Relaxed structures: Ni3Al

Biaxial strain was applied to Ni3Al in the (001) plane. Positive strain is tensile. The atoms and the rest of the lattice relaxed, so that the only stress is the imposed one.

Ni3Al (Pm-3m), -2% biaxial strain in the (001) plane, spin-polarized, relaxed in PBEsol (our DFT code):
{"group": "P4/mmm", "cell": {"a": 3.449, "c": 3.605}, "sites": [["Al", "1a", 0, 0, 0], ["Ni", "1c", 0.5, 0.5, 0], ["Ni", "2e", 0, 0.5, 0.5]]}

Ni3Al (Pm-3m), -2% biaxial strain in the (001) plane, spin-polarized, relaxed in r2SCAN (VASP):
{"group": "P4/mmm", "cell": {"a": 3.455, "c": 3.608}, "sites": [["Al", "1a", 0, 0, 0], ["Ni", "1c", 0.5, 0.5, 0], ["Ni", "2e", 0, 0.5, 0.5]]}

Ni3Al (Pm-3m), -1% biaxial strain in the (001) plane, spin-polarized, relaxed in PBEsol (our DFT code):
{"group": "P4/mmm", "cell": {"a": 3.484, "c": 3.562}, "sites": [["Al", "1a", 0, 0, 0], ["Ni", "1c", 0.5, 0.5, 0], ["Ni", "2e", 0, 0.5, 0.5]]}

Ni3Al (Pm-3m), -1% biaxial strain in the (001) plane, spin-polarized, relaxed in r2SCAN (VASP):
{"group": "P4/mmm", "cell": {"a": 3.491, "c": 3.568}, "sites": [["Al", "1a", 0, 0, 0], ["Ni", "1c", 0.5, 0.5, 0], ["Ni", "2e", 0, 0.5, 0.5]]}

Ni3Al (Pm-3m), +1% biaxial strain in the (001) plane, spin-polarized, relaxed in PBEsol (our DFT code):
{"group": "P4/mmm", "cell": {"a": 3.554, "c": 3.474}, "sites": [["Al", "1a", 0, 0, 0], ["Ni", "1c", 0.5, 0.5, 0], ["Ni", "2e", 0, 0.5, 0.5]]}

Ni3Al (Pm-3m), +1% biaxial strain in the (001) plane, spin-polarized, relaxed in r2SCAN (VASP):
{"group": "P4/mmm", "cell": {"a": 3.561, "c": 3.482}, "sites": [["Al", "1a", 0, 0, 0], ["Ni", "1c", 0.5, 0.5, 0], ["Ni", "2e", 0, 0.5, 0.5]]}

Ni3Al (Pm-3m), +2% biaxial strain in the (001) plane, spin-polarized, relaxed in PBEsol (our DFT code):
{"group": "P4/mmm", "cell": {"a": 3.589, "c": 3.427}, "sites": [["Al", "1a", 0, 0, 0], ["Ni", "1c", 0.5, 0.5, 0], ["Ni", "2e", 0, 0.5, 0.5]]}

Ni3Al (Pm-3m), +2% biaxial strain in the (001) plane, spin-polarized, relaxed in r2SCAN (VASP):
{"group": "P4/mmm", "cell": {"a": 3.596, "c": 3.437}, "sites": [["Al", "1a", 0, 0, 0], ["Ni", "1c", 0.5, 0.5, 0], ["Ni", "2e", 0, 0.5, 0.5]]}

Ni3Al (Pm-3m), +2% biaxial strain in the (001) plane, other dimensions held, spin-polarized, relaxed in PBEsol (our DFT code):
{"group": "P4/mmm", "cell": {"a": 3.589, "c": 3.519}, "sites": [["Al", "1a", 0, 0, 0], ["Ni", "1c", 0.5, 0.5, 0], ["Ni", "2e", 0, 0.5, 0.5]]}

Ni3Al (Pm-3m), +2% biaxial strain in the (001) plane, other dimensions held, spin-polarized, relaxed in r2SCAN (VASP):
{"group": "P4/mmm", "cell": {"a": 3.596, "c": 3.526}, "sites": [["Al", "1a", 0, 0, 0], ["Ni", "1c", 0.5, 0.5, 0], ["Ni", "2e", 0, 0.5, 0.5]]}
